Hexagonal Li8SnO6 from first principles

Li8SnO6 was built from Li8SiO6 (P63cm) by replacing Si by Sn.

Structure relaxed by PBEsol in the program VASP. Also run on that structure: the hybrid HSE06@PBE (GPAW). Relaxed separately: the machine-learned potential MACE-MPA-0+D3(BJ).

Computing times, on virtual CPUs of a shared server
Method | k-points | One run
PBEsol (VASP) | 4×4×2 | not given
HSE06@PBE (GPAW) | 2×2×1 | 48 s on 8 CPUs
MACE-MPA-0+D3(BJ) | n/a | 1.8 s on 1 CPU
One run is the wall time to compute the 30-atom cell from scratch, at fixed geometry with those k-points, plus any analysis of its bands, orbitals and charges, which differs between methods.

Band gap (eV): PBEsol gives 2.36, HSE06@PBE gives 4.07
Formation energy (eV/atom): PBEsol gives −1.883, MACE-MPA-0+D3(BJ) gives −2.031
Volume per atom (Å³): PBEsol gives 9.89, MACE-MPA-0+D3(BJ) gives 9.94
Mean static permittivity: PBEsol gives 9.2
Bulk modulus (GPa): PBEsol gives 74, MACE-MPA-0+D3(BJ) gives 83
Harmonic-mean electron mass (m_e): PBEsol gives 0.586
Harmonic-mean hole mass (m_e): PBEsol gives 2.01

In PBEsol the gap is direct; the valence edge is mainly O p.

A sample of this composition has been made, with a cell that fits R-3 (quoted by Kuganathan et al., 2021).

At 0 K, PBEsol finds no imaginary vibration at the zone centre.

{"space_group": "P63cm (No. 185)", "abc_angstrom": [5.633, 5.633, 10.791], "angles": [90, 90, 120], "sites": [["Li", "6c", 0, 0.3158, 0.2699], ["Li", "4b", 0.3333, 0.6667, 0.4065], ["Li", "6c", 0, 0.5893, 0.1295], ["O", "6c", 0, 0.3347, 0.4507], ["O", "2a", 0, 0, 0.1832], ["O", "4b", 0.3333, 0.6667, 0.2161], ["Sn", "2a", 0, 0, 0.4974]]}

Sn has 4 O at 1.95 to 2.00 Å.